Relaxed structures: Cr

In pure Cr, one Cr atom in 32 was replaced by Y, Er or Lu. All runs used one cell of 32 atoms, in which the atoms and the lattice relaxed.

Cr (Im-3m), relaxed in r2SCAN (our DFT code):
{"group": "Im-3m", "cell": {"a": 2.83}, "sites": [["Cr", "2a", 0, 0, 0]]}

Cr (Im-3m), relaxed in r2SCAN+SOC (our DFT code):
{"group": "Im-3m", "cell": {"a": 2.83}, "sites": [["Cr", "2a", 0, 0, 0]]}

Cr (Im-3m), relaxed in HSEsol (our DFT code):
{"group": "Im-3m", "cell": {"a": 2.789}, "sites": [["Cr", "2a", 0, 0, 0]]}

Y substituting for Cr in Cr (Im-3m), 1 in 32, relaxed in r2SCAN (our DFT code):
{"group": "Fm-3m", "cell": {"a": 11.448}, "sites": [["Cr", "4b", 0, 0, 0.5], ["Cr", "8c", 0.25, 0.25, 0.25], ["Cr", "24d", 0, 0.25, 0.25], ["Cr", "24e", 0, 0, 0.2567], ["Cr", "32f", 0.1232, 0.1232, 0.3768], ["Cr", "32f", 0.1315, 0.1315, 0.1315], ["Y", "4a", 0, 0, 0]]}

Y substituting for Cr in Cr (Im-3m), 1 in 32, relaxed in PBEsol (VASP):
{"group": "Fm-3m", "cell": {"a": 11.371}, "sites": [["Cr", "4b", 0, 0, 0.5], ["Cr", "8c", 0.25, 0.25, 0.25], ["Cr", "24d", 0, 0.25, 0.25], ["Cr", "24e", 0, 0, 0.2566], ["Cr", "32f", 0.1234, 0.1234, 0.3766], ["Cr", "32f", 0.131, 0.131, 0.131], ["Y", "4a", 0, 0, 0]]}

Y substituting for Cr in Cr (Im-3m), 1 in 32, relaxed in LDA (our DFT code):
{"group": "Fm-3m", "cell": {"a": 11.272}, "sites": [["Cr", "4b", 0, 0, 0.5], ["Cr", "8c", 0.25, 0.25, 0.25], ["Cr", "24d", 0, 0.25, 0.25], ["Cr", "24e", 0, 0, 0.2569], ["Cr", "32f", 0.1234, 0.1234, 0.3766], ["Cr", "32f", 0.131, 0.131, 0.131], ["Y", "4a", 0, 0, 0]]}

Y substituting for Cr in Cr (Im-3m), 1 in 32, relaxed in OFR2 (VASP):
{"group": "Fm-3m", "cell": {"a": 11.359}, "sites": [["Cr", "4b", 0, 0, 0.5], ["Cr", "8c", 0.25, 0.25, 0.25], ["Cr", "24d", 0, 0.25, 0.25], ["Cr", "24e", 0, 0, 0.2569], ["Cr", "32f", 0.1232, 0.1232, 0.3768], ["Cr", "32f", 0.1317, 0.1317, 0.1317], ["Y", "4a", 0, 0, 0]]}

Y substituting for Cr in Cr (Im-3m), 1 in 32, relaxed in r2SCAN+SOC (our DFT code):
{"group": "Fm-3m", "cell": {"a": 11.448}, "sites": [["Cr", "4b", 0, 0, 0.5], ["Cr", "8c", 0.25, 0.25, 0.25], ["Cr", "24d", 0, 0.25, 0.25], ["Cr", "24e", 0, 0, 0.2567], ["Cr", "32f", 0.1232, 0.1232, 0.3768], ["Cr", "32f", 0.1315, 0.1315, 0.1315], ["Y", "4a", 0, 0, 0]]}

Y substituting for Cr in Cr (Im-3m), 1 in 32, relaxed in HSEsol (our DFT code):
{"group": "Fm-3m", "cell": {"a": 11.286}, "sites": [["Cr", "4b", 0, 0, 0.5], ["Cr", "8c", 0.25, 0.25, 0.25], ["Cr", "24d", 0, 0.25, 0.25], ["Cr", "24e", 0, 0, 0.2569], ["Cr", "32f", 0.123, 0.123, 0.377], ["Cr", "32f", 0.1319, 0.1319, 0.1319], ["Y", "4a", 0, 0, 0]]}

Y substituting for Cr in Cr (Im-3m), 1 in 32, relaxed in HSE06 (our DFT code):
{"group": "Fm-3m", "cell": {"a": 11.38}, "sites": [["Cr", "4b", 0, 0, 0.5], ["Cr", "8c", 0.25, 0.25, 0.25], ["Cr", "24d", 0, 0.25, 0.25], ["Cr", "24e", 0, 0, 0.2569], ["Cr", "32f", 0.1229, 0.1229, 0.3771], ["Cr", "32f", 0.1322, 0.1322, 0.1322], ["Y", "4a", 0, 0, 0]]}

Lu substituting for Cr in Cr (Im-3m), 1 in 32, relaxed in r2SCAN (our DFT code):
{"group": "Fm-3m", "cell": {"a": 11.426}, "sites": [["Cr", "4b", 0, 0, 0.5], ["Cr", "8c", 0.25, 0.25, 0.25], ["Cr", "24d", 0, 0.25, 0.25], ["Cr", "24e", 0, 0, 0.255], ["Cr", "32f", 0.1234, 0.1234, 0.3766], ["Cr", "32f", 0.1308, 0.1308, 0.1308], ["Lu", "4a", 0, 0, 0]]}

Lu substituting for Cr in Cr (Im-3m), 1 in 32, relaxed in PBEsol (VASP):
{"group": "Fm-3m", "cell": {"a": 11.354}, "sites": [["Cr", "4b", 0, 0, 0.5], ["Cr", "8c", 0.25, 0.25, 0.25], ["Cr", "24d", 0, 0.25, 0.25], ["Cr", "24e", 0, 0, 0.2551], ["Cr", "32f", 0.1235, 0.1235, 0.3765], ["Cr", "32f", 0.1306, 0.1306, 0.1306], ["Lu", "4a", 0, 0, 0]]}

Lu substituting for Cr in Cr (Im-3m), 1 in 32, relaxed in LDA (our DFT code):
{"group": "Fm-3m", "cell": {"a": 11.253}, "sites": [["Cr", "4b", 0, 0, 0.5], ["Cr", "8c", 0.25, 0.25, 0.25], ["Cr", "24d", 0, 0.25, 0.25], ["Cr", "24e", 0, 0, 0.2551], ["Cr", "32f", 0.1235, 0.1235, 0.3765], ["Cr", "32f", 0.1304, 0.1304, 0.1304], ["Lu", "4a", 0, 0, 0]]}

Lu substituting for Cr in Cr (Im-3m), 1 in 32, relaxed in OFR2 (VASP):
{"group": "Fm-3m", "cell": {"a": 11.338}, "sites": [["Cr", "4b", 0, 0, 0.5], ["Cr", "8c", 0.25, 0.25, 0.25], ["Cr", "24d", 0, 0.25, 0.25], ["Cr", "24e", 0, 0, 0.2552], ["Cr", "32f", 0.1233, 0.1233, 0.3767], ["Cr", "32f", 0.131, 0.131, 0.131], ["Lu", "4a", 0, 0, 0]]}

Lu substituting for Cr in Cr (Im-3m), 1 in 32, relaxed in r2SCAN+SOC (our DFT code):
{"group": "Fm-3m", "cell": {"a": 11.424}, "sites": [["Cr", "4b", 0, 0, 0.5], ["Cr", "8c", 0.25, 0.25, 0.25], ["Cr", "24d", 0, 0.25, 0.25], ["Cr", "24e", 0, 0, 0.2549], ["Cr", "32f", 0.1234, 0.1234, 0.3766], ["Cr", "32f", 0.1307, 0.1307, 0.1307], ["Lu", "4a", 0, 0, 0]]}

Lu substituting for Cr in Cr (Im-3m), 1 in 32, relaxed in HSEsol (our DFT code):
{"group": "Fm-3m", "cell": {"a": 11.268}, "sites": [["Cr", "4b", 0, 0, 0.5], ["Cr", "8c", 0.25, 0.25, 0.25], ["Cr", "24d", 0, 0.25, 0.25], ["Cr", "24e", 0, 0, 0.2555], ["Cr", "32f", 0.1231, 0.1231, 0.3769], ["Cr", "32f", 0.1314, 0.1314, 0.1314], ["Lu", "4a", 0, 0, 0]]}

Lu substituting for Cr in Cr (Im-3m), 1 in 32, relaxed in HSE06 (our DFT code):
{"group": "Fm-3m", "cell": {"a": 11.363}, "sites": [["Cr", "4b", 0, 0, 0.5], ["Cr", "8c", 0.25, 0.25, 0.25], ["Cr", "24d", 0, 0.25, 0.25], ["Cr", "24e", 0, 0, 0.2555], ["Cr", "32f", 0.1231, 0.1231, 0.3769], ["Cr", "32f", 0.1316, 0.1316, 0.1316], ["Lu", "4a", 0, 0, 0]]}
